Orthorhombic RuIrCuPt from first principles

RuIrCuPt was derived from RuIrRhPt (Pmm2) by replacing Rh by Cu.

Method
Structure relaxed by r2SCAN in our DFT code. Relaxed separately: PBEsol (our DFT code).

Computing times, on virtual CPUs of a shared AMD EPYC server
Method | k-points | One run
r2SCAN (our DFT code) | 13×9×7 | 59 s on 1 CPU
PBEsol (our DFT code) | 13×9×7 | 32 s on 1 CPU
rSCAN (VASP) | 13×9×7 | not given
HSE06 (our DFT code) | 11×7×6 | 1.8 min on 2 CPUs
HSE12s+SOC (our DFT code) | 11×7×6 | 3.9 min on 8 CPUs
One run is the wall time to compute the 4-atom cell from scratch, at fixed geometry with those k-points, plus any analysis of its bands, orbitals and charges, which differs between methods.

The plasma energy is the unscreened one, from the bands' slopes on the Fermi surface, which was sampled on a fine grid of its own, and not on the k-mesh. It is not the plasmon's energy, which is shifted by transitions between bands. Among metals that have been measured, Drude fits to optical data mostly come within 10% of such values for simple and noble metals. They are up to about 40% lower for transition metals and their compounds, and lower still for strongly correlated ones. The mean over directions is a root mean square. Spin-orbit coupling can matter with Ir and Pt: in tests on metals with 5d elements, it lowered the plasma energy by 5% typically and 17% at most. The resistivity is only the part that phonons cause in a perfect, ordered crystal, by the Boltzmann equation with harmonic phonons and no thermal expansion. In tests, half of 74 compounds measured 1.1 to 2 times r2SCAN's value, or 1.2 to 2.1 times PBEsol's, in part from their defects. A quarter measured more, carbides often several times as much, and a few about a third less than was computed. Spin-orbit coupling is left out, and can matter with Ir or Pt: in tests with Ta, W, Re, Ir and Pt, leaving it out put the resistivity 4 to 36% low. The mean over directions is the inverse of the mean conductivity, and is near a polycrystal's value.

Structure
The crystal is orthorhombic (Pmm2). Its primitive cell in fractional coordinates:
a, b, c = 2.716, 3.759, 5.392 Å; α, β, γ = 90°, 90°, 90°
Ru 0 0 0.9946
Cu 0.5 0.5 0.2566
Ir 0.5 0.5 0.7763
Pt 0 0 0.4893

Stability
At 0 K, r2SCAN finds no imaginary vibration in a supercell of 160 atoms. In r2SCAN it is unstable against its elements.

Properties
Method | Formation energy (eV/atom) | Volume per atom (Å³) | Resistivity from phonons at 300 K (mean over directions), in μΩ cm | Drude plasma energy (mean over directions), in eV
r2SCAN | 0.025 | 13.76 | 15.4 | 5.48
PBEsol | 0.038 | 13.56 | 13.6 | 5.51

It has no band gap in r2SCAN, and the states at the Fermi level are mainly Ru d and Ir d. It has none in HSE06 or HSE12s+SOC either.